Relaxed structures: AuCuIn2Te4

In AuCuIn2Te4, every In atom was replaced by Al, Sc or Ga. Each began in the structure of AuCuIn2Te4, and the atoms and the lattice relaxed within its symmetry.

AuCuIn2Te4 (I-42m), relaxed in WC (GPAW):
{"group": "I-42m", "cell": {"a": 6.294, "c": 12.497}, "sites": [["Au", "2b", 0, 0, 0.5], ["Cu", "2a", 0, 0, 0], ["In", "4d", 0, 0.5, 0.25], ["Te", "8i", 0.2387, 0.2387, 0.8879]]}

AuCuIn2Te4 (I-42m), relaxed in r2SCAN+SOC (our DFT code):
{"group": "I-42m", "cell": {"a": 6.342, "c": 12.622}, "sites": [["Au", "2b", 0, 0, 0.5], ["Cu", "2a", 0, 0, 0], ["In", "4d", 0, 0.5, 0.25], ["Te", "8i", 0.2394, 0.2394, 0.8872]]}

AuCuIn2Te4 (I-42m), relaxed in HISS (our DFT code):
{"group": "I-42m", "cell": {"a": 6.305, "c": 12.622}, "sites": [["Au", "2b", 0, 0, 0.5], ["Cu", "2a", 0, 0, 0], ["In", "4d", 0, 0.5, 0.25], ["Te", "8i", 0.2406, 0.2406, 0.884]]}

AuCuIn2Te4 (I-42m), relaxed in optB88-vdW (CP2K):
{"group": "I-42m", "cell": {"a": 6.453, "c": 12.793}, "sites": [["Au", "2b", 0, 0, 0.5], ["Cu", "2a", 0, 0, 0], ["In", "4d", 0, 0.5, 0.25], ["Te", "8i", 0.2392, 0.2392, 0.8874]]}

AuCuAl2Te4 (I-42m), relaxed in PBEsol (our DFT code):
{"group": "I-42m", "cell": {"a": 6.069, "c": 12.208}, "sites": [["Al", "4d", 0, 0.5, 0.25], ["Au", "2b", 0, 0, 0.5], ["Cu", "2a", 0, 0, 0], ["Te", "8i", 0.2384, 0.2384, 0.8776]]}

AuCuAl2Te4 (I-42m), relaxed in r2SCAN+SOC (our DFT code):
{"group": "I-42m", "cell": {"a": 6.091, "c": 12.333}, "sites": [["Al", "4d", 0, 0.5, 0.25], ["Au", "2b", 0, 0, 0.5], ["Cu", "2a", 0, 0, 0], ["Te", "8i", 0.2391, 0.2391, 0.8761]]}

AuCuAl2Te4 (I-42m), relaxed in HSE06 (our DFT code):
{"group": "I-42m", "cell": {"a": 6.084, "c": 12.431}, "sites": [["Al", "4d", 0, 0.5, 0.25], ["Au", "2b", 0, 0, 0.5], ["Cu", "2a", 0, 0, 0], ["Te", "8i", 0.24, 0.24, 0.8745]]}

AuCuAl2Te4 (I-42m), relaxed in HISS (our DFT code):
{"group": "I-42m", "cell": {"a": 6.062, "c": 12.392}, "sites": [["Al", "4d", 0, 0.5, 0.25], ["Au", "2b", 0, 0, 0.5], ["Cu", "2a", 0, 0, 0], ["Te", "8i", 0.2402, 0.2402, 0.8741]]}

AuCuSc2Te4 (I-42m), relaxed in PBEsol (our DFT code):
{"group": "I-42m", "cell": {"a": 6.3, "c": 12.365}, "sites": [["Au", "2b", 0, 0, 0.5], ["Cu", "2a", 0, 0, 0], ["Sc", "4d", 0, 0.5, 0.25], ["Te", "8i", 0.2382, 0.2382, 0.8843]]}

AuCuSc2Te4 (I-42m), relaxed in r2SCAN+SOC (our DFT code):
{"group": "I-42m", "cell": {"a": 6.372, "c": 12.453}, "sites": [["Au", "2b", 0, 0, 0.5], ["Cu", "2a", 0, 0, 0], ["Sc", "4d", 0, 0.5, 0.25], ["Te", "8i", 0.2389, 0.2389, 0.8835]]}

AuCuSc2Te4 (I-42m), relaxed in HSE06 (our DFT code):
{"group": "I-42m", "cell": {"a": 6.399, "c": 12.479}, "sites": [["Au", "2b", 0, 0, 0.5], ["Cu", "2a", 0, 0, 0], ["Sc", "4d", 0, 0.5, 0.25], ["Te", "8i", 0.24, 0.24, 0.8819]]}

AuCuSc2Te4 (I-42m), relaxed in HISS (our DFT code):
{"group": "I-42m", "cell": {"a": 6.395, "c": 12.449}, "sites": [["Au", "2b", 0, 0, 0.5], ["Cu", "2a", 0, 0, 0], ["Sc", "4d", 0, 0.5, 0.25], ["Te", "8i", 0.2403, 0.2403, 0.882]]}

AuCuGa2Te4 (I-42m), relaxed in PBEsol (our DFT code):
{"group": "I-42m", "cell": {"a": 6.088, "c": 12.151}, "sites": [["Au", "2b", 0, 0, 0.5], ["Cu", "2a", 0, 0, 0], ["Ga", "4d", 0, 0.5, 0.25], ["Te", "8i", 0.2388, 0.2388, 0.8791]]}

AuCuGa2Te4 (I-42m), relaxed in WC (GPAW):
{"group": "I-42m", "cell": {"a": 6.091, "c": 12.16}, "sites": [["Au", "2b", 0, 0, 0.5], ["Cu", "2a", 0, 0, 0], ["Ga", "4d", 0, 0.5, 0.25], ["Te", "8i", 0.2386, 0.2386, 0.879]]}

AuCuGa2Te4 (I-42m), relaxed in r2SCAN+SOC (our DFT code):
{"group": "I-42m", "cell": {"a": 6.11, "c": 12.286}, "sites": [["Au", "2b", 0, 0, 0.5], ["Cu", "2a", 0, 0, 0], ["Ga", "4d", 0, 0.5, 0.25], ["Te", "8i", 0.2395, 0.2395, 0.8779]]}

AuCuGa2Te4 (I-42m), relaxed in HSE06 (our DFT code):
{"group": "I-42m", "cell": {"a": 6.091, "c": 12.405}, "sites": [["Au", "2b", 0, 0, 0.5], ["Cu", "2a", 0, 0, 0], ["Ga", "4d", 0, 0.5, 0.25], ["Te", "8i", 0.2403, 0.2403, 0.876]]}

AuCuGa2Te4 (I-42m), relaxed in HISS (our DFT code):
{"group": "I-42m", "cell": {"a": 6.048, "c": 12.378}, "sites": [["Au", "2b", 0, 0, 0.5], ["Cu", "2a", 0, 0, 0], ["Ga", "4d", 0, 0.5, 0.25], ["Te", "8i", 0.2405, 0.2405, 0.8751]]}

AuCuGa2Te4 (I-42m), relaxed in optB88-vdW (CP2K):
{"group": "I-42m", "cell": {"a": 6.225, "c": 12.484}, "sites": [["Au", "2b", 0, 0, 0.5], ["Cu", "2a", 0, 0, 0], ["Ga", "4d", 0, 0.5, 0.25], ["Te", "8i", 0.2393, 0.2393, 0.8782]]}

AuCuSc2Te4 (I-42m), held on the lattice of AuCuIn2Te4, relaxed in r2SCAN (our DFT code):
{"group": "I-42m", "cell": {"a": 6.347, "c": 12.624}, "sites": [["Au", "2b", 0, 0, 0.5], ["Cu", "2a", 0, 0, 0], ["Sc", "4d", 0, 0.5, 0.25], ["Te", "8i", 0.2384, 0.2384, 0.8831]]}

AuCuSc2Te4 (I-42m), held on the lattice of AuCuIn2Te4, relaxed in PBEsol (our DFT code):
{"group": "I-42m", "cell": {"a": 6.301, "c": 12.504}, "sites": [["Au", "2b", 0, 0, 0.5], ["Cu", "2a", 0, 0, 0], ["Sc", "4d", 0, 0.5, 0.25], ["Te", "8i", 0.2384, 0.2384, 0.8842]]}

AuCuSc2Te4 (I-42m), held on the lattice of AuCuIn2Te4, relaxed in r2SCAN+SOC (our DFT code):
{"group": "I-42m", "cell": {"a": 6.342, "c": 12.622}, "sites": [["Au", "2b", 0, 0, 0.5], ["Cu", "2a", 0, 0, 0], ["Sc", "4d", 0, 0.5, 0.25], ["Te", "8i", 0.2389, 0.2389, 0.8834]]}

AuCuSc2Te4 (I-42m), held on the lattice of AuCuIn2Te4, relaxed in HSE06 (our DFT code):
{"group": "I-42m", "cell": {"a": 6.34, "c": 12.659}, "sites": [["Au", "2b", 0, 0, 0.5], ["Cu", "2a", 0, 0, 0], ["Sc", "4d", 0, 0.5, 0.25], ["Te", "8i", 0.2398, 0.2398, 0.882]]}

AuCuSc2Te4 (I-42m), held on the lattice of AuCuIn2Te4, relaxed in HISS (our DFT code):
{"group": "I-42m", "cell": {"a": 6.304, "c": 12.625}, "sites": [["Au", "2b", 0, 0, 0.5], ["Cu", "2a", 0, 0, 0], ["Sc", "4d", 0, 0.5, 0.25], ["Te", "8i", 0.2399, 0.2399, 0.8823]]}
